Relaxed structures: BaCuN

In BaCuN, one N atom in 12 (site 1 of 2) was replaced by O or P. All runs used one cell of 36 atoms, in which the atoms and the lattice relaxed.

BaCuN (P-1), relaxed in r2SCAN:
{"group": "P-1", "cell": {"a": 5.577, "b": 7.717, "c": 9.494, "alpha": 101.89, "beta": 90.01, "gamma": 111.16}, "sites": [["Ba", "2i", 0.0697, 0.663, 0.3708], ["Ba", "2i", 0.2829, 0.0001, 0.75], ["Ba", "2i", 0.4069, 0.3371, 0.1293], ["Cu", "1c", 0, 0.5, 0], ["Cu", "1h", 0.5, 0.5, 0.5], ["Cu", "2i", 0.1571, 0.8513, 0.0587], ["Cu", "2i", 0.3058, 0.1486, 0.4413], ["N", "1a", 0, 0, 0], ["N", "1b", 0, 0, 0.5], ["N", "2i", 0.2984, 0.6824, 0.1059], ["N", "2i", 0.3841, 0.6826, 0.6058]]}

BaCuN (P-1), relaxed in PBEsol:
{"group": "P-1", "cell": {"a": 5.515, "b": 7.639, "c": 9.367, "alpha": 101.88, "beta": 90.02, "gamma": 111.14}, "sites": [["Ba", "2i", 0.0683, 0.662, 0.3707], ["Ba", "2i", 0.2826, 0.0001, 0.75], ["Ba", "2i", 0.4066, 0.3381, 0.1294], ["Cu", "1c", 0, 0.5, 0], ["Cu", "1h", 0.5, 0.5, 0.5], ["Cu", "2i", 0.1602, 0.8531, 0.0603], ["Cu", "2i", 0.3072, 0.1468, 0.4397], ["N", "1a", 0, 0, 0], ["N", "1b", 0, 0, 0.5], ["N", "2i", 0.3015, 0.682, 0.107], ["N", "2i", 0.3806, 0.6822, 0.6069]]}

BaCuN (P-1), relaxed in r2SCAN+D4:
{"group": "P-1", "cell": {"a": 5.557, "b": 7.685, "c": 9.459, "alpha": 101.9, "beta": 90.01, "gamma": 111.17}, "sites": [["Ba", "2i", 0.0692, 0.6623, 0.3705], ["Ba", "2i", 0.2819, 0.0001, 0.75], ["Ba", "2i", 0.4071, 0.3378, 0.1296], ["Cu", "1c", 0, 0.5, 0], ["Cu", "1h", 0.5, 0.5, 0.5], ["Cu", "2i", 0.1583, 0.8516, 0.0592], ["Cu", "2i", 0.3067, 0.1483, 0.4408], ["N", "1a", 0, 0, 0], ["N", "1b", 0, 0, 0.5], ["N", "2i", 0.2998, 0.682, 0.1064], ["N", "2i", 0.3824, 0.6822, 0.6064]]}

O substituting for N (site 1 of 2) in BaCuN (P-1), 1 in 12, relaxed in r2SCAN:
{"group": "P-1", "cell": {"a": 7.705, "b": 10.92, "c": 10.993, "alpha": 60.38, "beta": 70.34, "gamma": 70.09}, "sites": [["Ba", "2i", 0.1831, 0.8685, 0.1113], ["Ba", "2i", 0.1951, 0.3672, 0.6002], ["Ba", "2i", 0.2363, 0.7521, 0.5121], ["Ba", "2i", 0.2615, 0.2502, 0.9837], ["Ba", "2i", 0.3063, 0.6319, 0.8984], ["Ba", "2i", 0.3183, 0.1295, 0.3893], ["Cu", "2i", 0.0077, 0.9395, 0.7018], ["Cu", "2i", 0.0234, 0.4424, 0.1859], ["Cu", "2i", 0.2503, 0.9998, 0.7507], ["Cu", "2i", 0.2534, 0.5009, 0.2469], ["Cu", "2i", 0.4797, 0.5557, 0.317], ["Cu", "2i", 0.4938, 0.0548, 0.8035], ["N", "1h", 0.5, 0.5, 0.5], ["N", "2i", 0.0608, 0.3985, 0.3592], ["N", "2i", 0.2305, 0.1043, 0.8493], ["N", "2i", 0.2494, 0.0035, 0.2475], ["N", "2i", 0.2713, 0.8942, 0.6527], ["N", "2i", 0.4467, 0.6021, 0.1364], ["O", "1c", 0, 0.5, 0]]}

O substituting for N (site 1 of 2) in BaCuN (P-1), 1 in 12, relaxed in PBEsol:
{"group": "P-1", "cell": {"a": 7.628, "b": 10.785, "c": 10.876, "alpha": 60.3, "beta": 89.9, "gamma": 69.98}, "sites": [["Ba", "2i", 0.1799, 0.9815, 0.3884], ["Ba", "2i", 0.1944, 0.9681, 0.8998], ["Ba", "2i", 0.2393, 0.2656, 0.9836], ["Ba", "2i", 0.2636, 0.2358, 0.5121], ["Ba", "2i", 0.3047, 0.5339, 0.5992], ["Ba", "2i", 0.3185, 0.5198, 0.1122], ["Cu", "2i", 0.007, 0.639, 0.8051], ["Cu", "2i", 0.0183, 0.6275, 0.3154], ["Cu", "2i", 0.2469, 0.752, 0.2474], ["Cu", "2i", 0.2499, 0.7495, 0.7507], ["Cu", "2i", 0.4789, 0.8716, 0.1877], ["Cu", "2i", 0.4918, 0.8612, 0.7008], ["N", "1g", 0, 0.5, 0.5], ["N", "2i", 0.0523, 0.7634, 0.1341], ["N", "2i", 0.2261, 0.9552, 0.6511], ["N", "2i", 0.2504, 0.2488, 0.2476], ["N", "2i", 0.2724, 0.5441, 0.8511], ["N", "2i", 0.4408, 0.7404, 0.362], ["O", "1d", 0.5, 0, 0]]}

O substituting for N (site 1 of 2) in BaCuN (P-1), 1 in 12, relaxed in r2SCAN+D4:
{"group": "P-1", "cell": {"a": 7.673, "b": 10.876, "c": 10.951, "alpha": 60.4, "beta": 70.35, "gamma": 70.12}, "sites": [["Ba", "2i", 0.1827, 0.8682, 0.1114], ["Ba", "2i", 0.1947, 0.367, 0.6001], ["Ba", "2i", 0.2367, 0.7522, 0.5115], ["Ba", "2i", 0.2607, 0.2505, 0.9842], ["Ba", "2i", 0.3065, 0.6322, 0.8986], ["Ba", "2i", 0.3189, 0.13, 0.3893], ["Cu", "2i", 0.0082, 0.9389, 0.7015], ["Cu", "2i", 0.0229, 0.4417, 0.1866], ["Cu", "2i", 0.2502, 0.9997, 0.7507], ["Cu", "2i", 0.2533, 0.5009, 0.247], ["Cu", "2i", 0.4801, 0.5562, 0.3163], ["Cu", "2i", 0.4931, 0.0552, 0.8039], ["N", "1h", 0.5, 0.5, 0.5], ["N", "2i", 0.0606, 0.3978, 0.3604], ["N", "2i", 0.2289, 0.1049, 0.8497], ["N", "2i", 0.2496, 0.0038, 0.2474], ["N", "2i", 0.2727, 0.8935, 0.6523], ["N", "2i", 0.4468, 0.6028, 0.1352], ["O", "1c", 0, 0.5, 0]]}

O substituting for N (site 1 of 2) in BaCuN (P-1), 1 in 12, relaxed in HSE06:
{"group": "P-1", "cell": {"a": 7.76, "b": 10.894, "c": 10.969, "alpha": 119.41, "beta": 90.08, "gamma": 110.12}, "sites": [["Ba", "2i", 0.1832, 0.5186, 0.3874], ["Ba", "2i", 0.1978, 0.532, 0.9004], ["Ba", "2i", 0.2368, 0.236, 0.9878], ["Ba", "2i", 0.2628, 0.267, 0.516], ["Ba", "2i", 0.3052, 0.97, 0.6014], ["Ba", "2i", 0.3175, 0.9827, 0.1117], ["Cu", "2i", 0.0084, 0.8602, 0.7996], ["Cu", "2i", 0.0215, 0.8714, 0.3136], ["Cu", "2i", 0.2506, 0.7494, 0.749], ["Cu", "2i", 0.2534, 0.7524, 0.2532], ["Cu", "2i", 0.4818, 0.6281, 0.1846], ["Cu", "2i", 0.4938, 0.64, 0.6956], ["N", "1e", 0.5, 0.5, 0], ["N", "2i", 0.0593, 0.7411, 0.1402], ["N", "2i", 0.23, 0.5451, 0.6489], ["N", "2i", 0.249, 0.2492, 0.2525], ["N", "2i", 0.2725, 0.9539, 0.8484], ["N", "2i", 0.4484, 0.7638, 0.3653], ["O", "1b", 0, 0, 0.5]]}

P substituting for N (site 1 of 2) in BaCuN (P-1), 1 in 12, relaxed in r2SCAN:
{"group": "P-1", "cell": {"a": 7.839, "b": 11.054, "c": 11.09, "alpha": 60.48, "beta": 89.91, "gamma": 69.89}, "sites": [["Ba", "2i", 0.163, 0.9691, 0.8934], ["Ba", "2i", 0.187, 0.9798, 0.3968], ["Ba", "2i", 0.2077, 0.2869, 0.9812], ["Ba", "2i", 0.2653, 0.2351, 0.516], ["Ba", "2i", 0.3061, 0.528, 0.6019], ["Ba", "2i", 0.3284, 0.514, 0.1165], ["Cu", "2i", 0.0014, 0.6499, 0.7938], ["Cu", "2i", 0.0274, 0.62, 0.3198], ["Cu", "2i", 0.2463, 0.7537, 0.7509], ["Cu", "2i", 0.2485, 0.7403, 0.2605], ["Cu", "2i", 0.4656, 0.8607, 0.2078], ["Cu", "2i", 0.4925, 0.8581, 0.7013], ["N", "1g", 0, 0.5, 0.5], ["N", "2i", 0.0711, 0.7463, 0.1433], ["N", "2i", 0.2319, 0.9527, 0.6548], ["N", "2i", 0.2538, 0.2513, 0.2533], ["N", "2i", 0.2603, 0.5562, 0.8475], ["N", "2i", 0.4255, 0.7321, 0.3826], ["P", "1d", 0.5, 0, 0]]}

P substituting for N (site 1 of 2) in BaCuN (P-1), 1 in 12, relaxed in PBEsol:
{"group": "P-1", "cell": {"a": 7.749, "b": 10.911, "c": 10.961, "alpha": 60.62, "beta": 89.93, "gamma": 69.84}, "sites": [["Ba", "2i", 0.1628, 0.9687, 0.8942], ["Ba", "2i", 0.185, 0.9797, 0.3965], ["Ba", "2i", 0.2078, 0.2865, 0.9813], ["Ba", "2i", 0.2648, 0.2354, 0.5149], ["Ba", "2i", 0.3066, 0.5279, 0.602], ["Ba", "2i", 0.3292, 0.514, 0.1166], ["Cu", "2i", 0.0023, 0.6478, 0.7948], ["Cu", "2i", 0.0258, 0.6201, 0.3185], ["Cu", "2i", 0.2469, 0.7538, 0.7507], ["Cu", "2i", 0.249, 0.7407, 0.2607], ["Cu", "2i", 0.4685, 0.8615, 0.2102], ["Cu", "2i", 0.492, 0.8611, 0.7012], ["N", "1g", 0, 0.5, 0.5], ["N", "2i", 0.0704, 0.7478, 0.1414], ["N", "2i", 0.2293, 0.9552, 0.6537], ["N", "2i", 0.2537, 0.2509, 0.2527], ["N", "2i", 0.2636, 0.554, 0.8485], ["N", "2i", 0.4266, 0.7311, 0.3853], ["P", "1d", 0.5, 0, 0]]}

P substituting for N (site 1 of 2) in BaCuN (P-1), 1 in 12, relaxed in r2SCAN+D4:
{"group": "P-1", "cell": {"a": 7.8, "b": 11.01, "c": 11.055, "alpha": 60.48, "beta": 89.95, "gamma": 69.95}, "sites": [["Ba", "2i", 0.1623, 0.9688, 0.8935], ["Ba", "2i", 0.1863, 0.9795, 0.3968], ["Ba", "2i", 0.208, 0.2865, 0.9817], ["Ba", "2i", 0.2646, 0.2356, 0.5154], ["Ba", "2i", 0.3065, 0.5279, 0.6022], ["Ba", "2i", 0.3291, 0.5143, 0.1166], ["Cu", "2i", 0.0021, 0.6492, 0.7941], ["Cu", "2i", 0.027, 0.6202, 0.3192], ["Cu", "2i", 0.2465, 0.7537, 0.7508], ["Cu", "2i", 0.2488, 0.7404, 0.2606], ["Cu", "2i", 0.4665, 0.8609, 0.2084], ["Cu", "2i", 0.492, 0.8591, 0.7011], ["N", "1g", 0, 0.5, 0.5], ["N", "2i", 0.0709, 0.747, 0.1424], ["N", "2i", 0.2303, 0.9538, 0.6544], ["N", "2i", 0.2538, 0.2512, 0.2532], ["N", "2i", 0.2621, 0.5551, 0.8477], ["N", "2i", 0.4261, 0.7318, 0.3837], ["P", "1d", 0.5, 0, 0]]}

P substituting for N (site 1 of 2) in BaCuN (P-1), 1 in 12, relaxed in HSE06:
{"group": "P-1", "cell": {"a": 7.927, "b": 11.001, "c": 11.035, "alpha": 61.01, "beta": 89.99, "gamma": 69.65}, "sites": [["Ba", "2i", 0.1645, 0.97, 0.8935], ["Ba", "2i", 0.1875, 0.9815, 0.397], ["Ba", "2i", 0.207, 0.2869, 0.9816], ["Ba", "2i", 0.2647, 0.2363, 0.5148], ["Ba", "2i", 0.3052, 0.5286, 0.5995], ["Ba", "2i", 0.3282, 0.5126, 0.1166], ["Cu", "2i", 0.0014, 0.6484, 0.794], ["Cu", "2i", 0.0258, 0.6203, 0.3181], ["Cu", "2i", 0.2464, 0.7537, 0.7507], ["Cu", "2i", 0.2483, 0.7408, 0.2597], ["Cu", "2i", 0.4668, 0.8607, 0.2099], ["Cu", "2i", 0.4931, 0.8596, 0.7011], ["N", "1g", 0, 0.5, 0.5], ["N", "2i", 0.0711, 0.7468, 0.1413], ["N", "2i", 0.233, 0.9537, 0.6543], ["N", "2i", 0.2535, 0.252, 0.2534], ["N", "2i", 0.2593, 0.5554, 0.848], ["N", "2i", 0.4241, 0.7318, 0.3842], ["P", "1d", 0.5, 0, 0]]}

P substituting for N (site 1 of 2) in BaCuN (P-1), 1 in 12, relaxed in HSE12+SOC:
{"group": "P-1", "cell": {"a": 7.924, "b": 10.989, "c": 11.017, "alpha": 118.94, "beta": 90.01, "gamma": 110.37}, "sites": [["Ba", "2i", 0.1714, 0.5125, 0.3833], ["Ba", "2i", 0.1947, 0.5286, 0.9005], ["Ba", "2i", 0.2354, 0.2365, 0.9852], ["Ba", "2i", 0.2933, 0.2871, 0.5183], ["Ba", "2i", 0.3127, 0.9815, 0.103], ["Ba", "2i", 0.336, 0.9701, 0.6065], ["Cu", "2i", 0.007, 0.8597, 0.7989], ["Cu", "2i", 0.0332, 0.8607, 0.29], ["Cu", "2i", 0.2516, 0.7407, 0.2403], ["Cu", "2i", 0.2536, 0.7538, 0.7492], ["Cu", "2i", 0.4741, 0.6203, 0.182], ["Cu", "2i", 0.4986, 0.6484, 0.7061], ["N", "1e", 0.5, 0.5, 0], ["N", "2i", 0.076, 0.7319, 0.1156], ["N", "2i", 0.2406, 0.5554, 0.6521], ["N", "2i", 0.2465, 0.2519, 0.2464], ["N", "2i", 0.2672, 0.9538, 0.8456], ["N", "2i", 0.4285, 0.7467, 0.3588], ["P", "1b", 0, 0, 0.5]]}
